Relaxed structures: SnGeSi6

In SnGeSi6, every Ge atom was replaced by C or Pb. Each began in the structure of SnGeSi6, and the atoms and the lattice relaxed within its symmetry.

SnPbSi6 (P-42m), held on the lattice of SnGeSi6, relaxed in PBE (VASP):
{"group": "P-42m", "cell": {"a": 5.64, "c": 5.65}, "sites": [["Pb", "1a", 0, 0, 0], ["Si", "2f", 0, 0.5, 0.5], ["Si", "4n", 0.2533, 0.2533, 0.7197], ["Sn", "1d", 0.5, 0.5, 0]]}
